Relaxed structures: Zn3Se2Te

In Zn3Se2Te, one Se atom in 10 was replaced by P, Cl or Bi. All runs used one cell of 30 atoms, in which the atoms and the lattice relaxed.

Zn3Se2Te (I-4m2), relaxed in PBE0:
{"group": "I-4m2", "cell": {"a": 4.14, "c": 17.48}, "sites": [["Se", "4f", 0, 0.5, 0.0789], ["Te", "2d", 0, 0.5, 0.75], ["Zn", "2b", 0, 0, 0.5], ["Zn", "4e", 0, 0, 0.1582]]}

P substituting for Se in Zn3Se2Te (I-4m2), 1 in 10, relaxed in r2SCAN:
30
Lattice="8.2228 4.0777 0 -4.1173 8.1672 0 2.0528 6.1225 8.7042" pbc="T T T"
Zn -2.065 6.133 0
Zn 2.058 6.115 0
Zn 6.165 6.002 0.084
Zn 2.051 10.323 0.084
Se 2.06 4.078 1.393
P 6.167 4.079 1.374
Se -2.067 8.169 1.393
Se 2.056 8.173 1.367
Se 6.16 8.152 1.367
Zn 4.235 4.084 2.634
Zn 3.98 12.241 2.634
Zn -0.012 4.073 2.737
Zn 0.005 8.175 2.737
Zn 4.108 8.163 2.742
Te -0.004 6.124 4.363
Te 4.104 6.101 4.352
Te -0.01 10.232 4.351
Te 4.111 10.224 4.352
Te 4.108 14.261 4.351
Zn 2.05 10.2 5.947
Zn 2.049 14.292 5.947
Zn 2.059 6.125 5.97
Zn 6.157 10.2 5.97
Zn 6.161 14.285 5.962
Se 2.042 8.169 7.341
Se 6.174 8.156 7.341
Se 2.049 12.246 7.337
Se 6.17 12.246 7.342
Se 6.151 16.324 7.342
Zn 4.108 8.163 8.694

P substituting for Se in Zn3Se2Te (I-4m2), 1 in 10, relaxed in PBEsol:
30
Lattice="8.1689 4.059 0 -4.088 8.1251 0 2.0404 6.0921 8.6343" pbc="T T T"
Zn -2.05 6.102 0.001
Zn 2.046 6.083 0.001
Zn 6.126 5.978 0.084
Zn 2.039 10.266 0.084
Se 2.047 4.056 1.383
P 6.126 4.06 1.362
Se -2.051 8.129 1.383
Se 2.045 8.133 1.355
Se 6.12 8.112 1.355
Zn 4.201 4.064 2.615
Zn 3.963 12.181 2.615
Zn -0.013 4.052 2.72
Zn 0.008 8.134 2.72
Zn 4.082 8.122 2.727
Te -0.002 6.093 4.326
Te 4.077 6.067 4.313
Te -0.008 10.183 4.313
Te 4.087 10.178 4.313
Te 4.084 14.186 4.313
Zn 2.046 6.095 5.922
Zn 2.04 10.15 5.897
Zn 6.119 10.15 5.922
Zn 2.037 14.219 5.897
Zn 6.123 14.214 5.913
Se 2.028 8.13 7.28
Se 6.137 8.115 7.28
Se 2.038 12.185 7.275
Se 6.135 12.186 7.283
Se 6.111 16.243 7.283
Zn 4.082 8.122 8.623

P substituting for Se in Zn3Se2Te (I-4m2), 1 in 10, relaxed in r2SCAN+D3(BJ)-ATM:
30
Lattice="8.1883 4.0599 0 -4.1001 8.1317 0 2.0441 6.0958 8.6667" pbc="T T T"
Zn -2.057 6.106 0
Zn 2.05 6.088 0
Zn 6.139 5.977 0.082
Zn 2.042 10.277 0.082
Se 2.051 4.06 1.387
P 6.141 4.061 1.368
Se -2.058 8.134 1.387
Se 2.048 8.138 1.36
Se 6.133 8.116 1.36
Zn 4.216 4.067 2.622
Zn 3.966 12.187 2.622
Zn -0.013 4.054 2.725
Zn 0.006 8.14 2.725
Zn 4.091 8.127 2.729
Te -0.004 6.097 4.344
Te 4.087 6.074 4.333
Te -0.01 10.188 4.332
Te 4.094 10.18 4.333
Te 4.091 14.197 4.332
Zn 2.05 6.098 5.945
Zn 2.041 10.157 5.922
Zn 6.132 10.156 5.945
Zn 2.04 14.229 5.922
Zn 6.135 14.223 5.936
Se 2.033 8.135 7.31
Se 6.148 8.119 7.31
Se 2.041 12.193 7.306
Se 6.146 12.193 7.311
Se 6.124 16.253 7.311
Zn 4.091 8.127 8.657

Cl substituting for Se in Zn3Se2Te (I-4m2), 1 in 10, relaxed in r2SCAN:
30
Lattice="8.3015 4.1512 0 -4.1507 8.3023 0 2.0754 6.2267 8.7054" pbc="T T T"
Zn -2.072 6.223 0.001
Zn 2.072 6.23 0.001
Se 2.049 4.149 1.355
Cl 6.226 4.151 1.363
Se -2.049 8.305 1.355
Se 2.082 8.289 1.388
Se 6.22 8.315 1.388
Zn 4.151 8.302 2.747
Zn -0.005 4.157 2.751
Zn 4.006 4.152 2.819
Zn 0.005 8.297 2.751
Zn 4.296 12.453 2.819
Te 0 6.227 4.349
Te 4.163 6.236 4.354
Te 0.009 10.369 4.354
Te 4.138 10.368 4.354
Te 4.142 14.538 4.354
Zn 2.071 6.233 5.945
Zn 6.23 10.372 5.945
Zn 2.075 10.39 5.971
Zn 2.076 14.517 5.971
Zn 6.226 14.529 5.961
Se 2.076 8.298 7.335
Se 6.226 8.306 7.335
Se 6.216 12.437 7.332
Se 2.075 12.453 7.34
Se 6.236 16.621 7.332
Zn 8.295 12.571 8.631
Zn 4.158 16.487 8.631
Zn 4.151 8.302 8.702

Cl substituting for Se in Zn3Se2Te (I-4m2), 1 in 10, relaxed in PBEsol:
30
Lattice="8.2418 4.1222 0 -4.121 8.2447 0 2.0604 6.1835 8.6485" pbc="T T T"
Zn -2.057 6.178 0.001
Zn 2.057 6.189 0.001
Se 2.038 4.121 1.347
Se -2.038 8.246 1.347
Cl 6.181 4.122 1.363
Se 2.064 8.232 1.382
Se 6.177 8.257 1.382
Zn -0.001 4.127 2.734
Zn 0 8.24 2.734
Zn 4.121 8.245 2.73
Zn 3.994 4.123 2.794
Zn 4.248 12.366 2.794
Te 0 6.184 4.319
Te 4.136 6.194 4.326
Te 0.009 10.296 4.326
Te 4.105 10.295 4.326
Te 4.112 14.438 4.326
Zn 2.058 6.187 5.903
Zn 2.058 10.315 5.934
Zn 6.184 10.302 5.903
Zn 2.062 14.419 5.934
Zn 6.181 14.428 5.919
Se 2.062 8.237 7.284
Se 6.179 8.252 7.284
Se 2.06 12.367 7.291
Se 6.171 12.352 7.28
Se 6.192 16.504 7.28
Zn 4.121 8.245 8.646
Zn 8.235 12.476 8.581
Zn 4.127 16.381 8.581

Cl substituting for Se in Zn3Se2Te (I-4m2), 1 in 10, relaxed in r2SCAN+D3(BJ)-ATM:
30
Lattice="8.2656 4.1325 0 -4.1328 8.265 0 2.0664 6.1988 8.6606" pbc="T T T"
Zn -2.063 6.196 0.002
Zn 2.063 6.201 0.002
Se 2.038 4.129 1.348
Se -2.038 8.268 1.348
Cl 6.199 4.133 1.356
Se 2.074 8.251 1.381
Se 6.192 8.279 1.381
Zn -0.006 4.137 2.737
Zn 0.006 8.261 2.737
Zn 4.133 8.265 2.735
Zn 3.999 4.133 2.792
Zn 4.267 12.397 2.792
Te 0 6.199 4.326
Te 4.147 6.206 4.331
Te 0.008 10.325 4.331
Te 4.119 10.324 4.331
Te 4.125 14.47 4.331
Zn 2.064 6.205 5.915
Zn 2.065 10.342 5.942
Zn 6.202 10.326 5.915
Zn 2.068 14.453 5.942
Zn 6.199 14.464 5.931
Se 2.066 8.26 7.298
Se 6.2 8.27 7.298
Se 2.066 12.398 7.304
Se 6.189 12.381 7.296
Se 6.209 16.547 7.296
Zn 8.258 12.508 8.593
Zn 4.14 16.419 8.593
Zn 4.133 8.265 8.656

Bi substituting for Se in Zn3Se2Te (I-4m2), 1 in 10, spin-polarized, relaxed in r2SCAN:
30
Lattice="8.3396 4.1684 0 -4.17 8.3371 0 2.0848 6.2528 8.6717" pbc="T T T"
Se 1.959 4.138 1.343
Se -1.959 8.367 1.343
Bi 6.255 4.168 1.397
Se 2.119 8.221 1.384
Se 6.22 8.453 1.384
Zn -0.067 4.175 2.758
Zn 3.948 4.165 2.753
Zn 0.067 8.331 2.758
Zn 4.17 8.337 2.774
Zn 4.391 12.509 2.753
Te -0.008 10.416 4.341
Te 4.178 14.595 4.341
Te 4.133 6.246 4.353
Te 0 6.253 4.35
Te 4.206 10.428 4.353
Zn 2.097 10.452 5.9
Zn 2.072 14.559 5.9
Zn 6.254 14.59 5.934
Zn 2.062 6.273 5.957
Zn 6.277 10.401 5.957
Se 6.259 8.296 7.283
Se 2.08 8.378 7.283
Se 2.085 12.506 7.289
Se 6.244 12.508 7.295
Se 6.265 16.671 7.295
Zn 4.17 8.337 8.633
Zn 4.165 12.45 8.651
Zn 0.004 12.561 8.651
Zn 8.335 12.694 8.67
Zn 4.174 16.485 8.67

Bi substituting for Se in Zn3Se2Te (I-4m2), 1 in 10, spin-polarized, relaxed in PBEsol (doubtful):
30
Lattice="8.2807 4.1421 0 -4.1316 8.2668 0 2.0745 6.2045 8.6293" pbc="T T T"
Se 1.954 4.104 1.348
Se -1.944 8.302 1.348
Bi 6.211 4.14 1.393
Se 2.112 8.169 1.369
Se 6.179 8.379 1.369
Zn -0.068 4.138 2.742
Zn 3.938 4.13 2.749
Zn 0.078 8.268 2.742
Zn 4.353 12.418 2.749
Zn 4.146 8.274 2.755
Te 0.005 6.203 4.324
Te 4.11 6.2 4.329
Te 0.002 10.33 4.328
Te 4.181 10.348 4.329
Te 4.158 14.484 4.328
Zn 2.052 6.226 5.924
Zn 6.239 10.322 5.924
Zn 2.094 10.373 5.873
Zn 2.065 14.441 5.873
Zn 6.22 14.478 5.912
Se 6.215 8.235 7.241
Se 2.076 8.313 7.241
Se 2.08 12.407 7.261
Se 6.203 12.409 7.255
Se 6.237 16.548 7.255
Zn 4.146 8.274 8.592
Zn 4.145 12.351 8.616
Zn 0.014 12.463 8.616
Zn 8.285 12.577 8.614
Zn 4.155 16.379 8.614

Bi substituting for Se in Zn3Se2Te (I-4m2), 1 in 10, spin-polarized, relaxed in r2SCAN+D3(BJ)-ATM:
30
Lattice="8.3045 4.1516 0 -4.1509 8.3004 0 2.0768 6.226 8.6328" pbc="T T T"
Se 1.95 4.12 1.337
Se -1.948 8.331 1.337
Bi 6.229 4.151 1.395
Se 2.112 8.186 1.376
Se 6.194 8.417 1.376
Zn 3.93 4.149 2.74
Zn -0.069 4.156 2.745
Zn 0.071 8.296 2.745
Zn 4.376 12.454 2.74
Zn 4.153 8.302 2.759
Te 0.001 6.226 4.331
Te 4.116 6.221 4.333
Te -0.008 10.371 4.321
Te 4.19 10.382 4.333
Te 4.163 14.532 4.321
Zn 2.053 6.246 5.933
Zn 2.09 10.407 5.873
Zn 6.253 10.357 5.933
Zn 2.066 14.496 5.873
Zn 6.23 14.528 5.911
Se 2.072 8.343 7.25
Se 6.234 8.26 7.25
Se 2.078 12.452 7.257
Se 6.22 12.454 7.263
Se 6.24 16.601 7.263
Zn 4.153 8.302 8.593
Zn 4.15 12.395 8.611
Zn 0.006 12.508 8.611
Zn 8.303 12.636 8.631
Zn 4.157 16.419 8.631

Bi substituting for Se in Zn3Se2Te (I-4m2), 1 in 10, spin-polarized, relaxed in PBE0:
30
Lattice="8.3837 4.1908 0 -4.1918 8.3814 0 2.096 6.2861 8.7107" pbc="T T T"
Zn 6.285 6.497 0.002
Zn 2.099 10.266 0.002
Se 1.961 4.163 1.338
Se -1.961 8.409 1.338
Bi 6.288 4.191 1.413
Se 2.129 8.258 1.401
Se 6.255 8.505 1.401
Zn -0.063 4.198 2.774
Zn 3.939 4.19 2.767
Zn 0.063 8.375 2.774
Zn 4.192 8.381 2.792
Zn 4.445 12.573 2.767
Te 0 6.286 4.372
Te 4.15 6.278 4.371
Te -0.012 10.473 4.355
Te 4.234 10.485 4.371
Te 4.204 14.672 4.355
Zn 2.108 10.508 5.919
Zn 2.084 14.637 5.919
Zn 2.07 6.306 5.988
Zn 6.314 10.457 5.988
Zn 6.288 14.668 5.959
Se 6.296 8.337 7.317
Se 2.087 8.426 7.317
Se 2.096 12.572 7.314
Se 6.281 12.577 7.333
Se 6.295 16.758 7.333
Zn 4.192 8.381 8.666
Zn 4.187 12.522 8.684
Zn 0.005 12.622 8.684

Bi substituting for Se in Zn3Se2Te (I-4m2), 1 in 10, spin-polarized, relaxed in HSE06:
30
Lattice="8.3921 4.1949 0 -4.196 8.3896 0 2.098 6.2922 8.7207" pbc="T T T"
Zn 6.291 6.502 0.002
Zn 2.101 10.277 0.002
Se 1.964 4.167 1.34
Se -1.964 8.417 1.34
Bi 6.294 4.195 1.415
Se 2.131 8.267 1.403
Se 6.262 8.512 1.403
Zn -0.063 4.202 2.777
Zn 3.945 4.194 2.77
Zn 0.063 8.383 2.777
Zn 4.196 8.39 2.795
Zn 4.448 12.586 2.77
Te 0 6.292 4.377
Te 4.154 6.284 4.376
Te -0.011 10.483 4.36
Te 4.238 10.495 4.376
Te 4.208 14.686 4.36
Zn 2.11 10.518 5.926
Zn 2.086 14.651 5.926
Zn 2.072 6.312 5.994
Zn 6.32 10.467 5.994
Zn 6.294 14.682 5.965
Se 6.302 8.346 7.325
Se 2.09 8.434 7.325
Se 2.098 12.584 7.323
Se 6.287 12.589 7.341
Se 6.302 16.774 7.341
Zn 4.196 8.39 8.677
Zn 4.191 12.535 8.695
Zn 0.005 12.634 8.695
